Relaxed structures: Sn3N4

In Sn3N4, one N atom in 16 (site 2 of 2) was replaced by C, S or Ge. All runs used one cell of 28 atoms, in which the atoms and the lattice relaxed.

C substituting for N (site 2 of 2) in Sn3N4 (P63/m), 1 in 16, spin-polarized, relaxed in PBE:
{"group": "P-6", "cell": {"a": 9.002, "c": 6.929}, "sites": [["C", "1a", 0, 0, 0], ["N", "1b", 0, 0, 0.5], ["N", "2h", "1/3", "2/3", 0.2488], ["N", "3j", 0.3691, 0.011, 0], ["N", "3k", 0.0024, 0.3514, 0.5], ["N", "6l", 0.3403, 0.3148, 0.2519], ["Sn", "3j", 0.2686, 0.1745, 0], ["Sn", "3k", 0.2605, 0.1715, 0.5], ["Sn", "6l", 0.0742, 0.496, 0.251]]}

S substituting for N (site 2 of 2) in Sn3N4 (P63/m), 1 in 16, relaxed in PBE:
{"group": "P-6", "cell": {"a": 9.115, "c": 6.989}, "sites": [["N", "1b", 0, 0, 0.5], ["N", "2h", "1/3", "2/3", 0.2464], ["N", "3j", 0.3831, 0.0165, 0], ["N", "3k", 0.0139, 0.3467, 0.5], ["N", "6l", 0.3513, 0.3192, 0.2578], ["S", "1a", 0, 0, 0], ["Sn", "3j", 0.3134, 0.1991, 0], ["Sn", "3k", 0.2561, 0.1687, 0.5], ["Sn", "6l", 0.0774, 0.4952, 0.2558]]}

Ge substituting for N (site 2 of 2) in Sn3N4 (P63/m), 1 in 16, spin-polarized, relaxed in PBE:
{"group": "P3", "cell": {"a": 9.191, "c": 6.932}, "sites": [["Ge", "1a", 0, 0, 0.2035], ["N", "1a", 0, 0, 0.4994], ["N", "1b", "1/3", "2/3", 0.3323], ["N", "1b", "1/3", "2/3", 0.8355], ["N", "3d", 0.0252, 0.3471, 0.587], ["N", "3d", 0.3475, 0.3133, 0.8296], ["N", "3d", 0.3857, 0.0141, 0.0811], ["N", "3d", 0.3864, 0.3238, 0.3489], ["Sn", "3d", 0.0776, 0.4954, 0.3397], ["Sn", "3d", 0.0781, 0.5011, 0.8283], ["Sn", "3d", 0.267, 0.1715, 0.581], ["Sn", "3d", 0.3087, 0.1916, 0.0911]]}
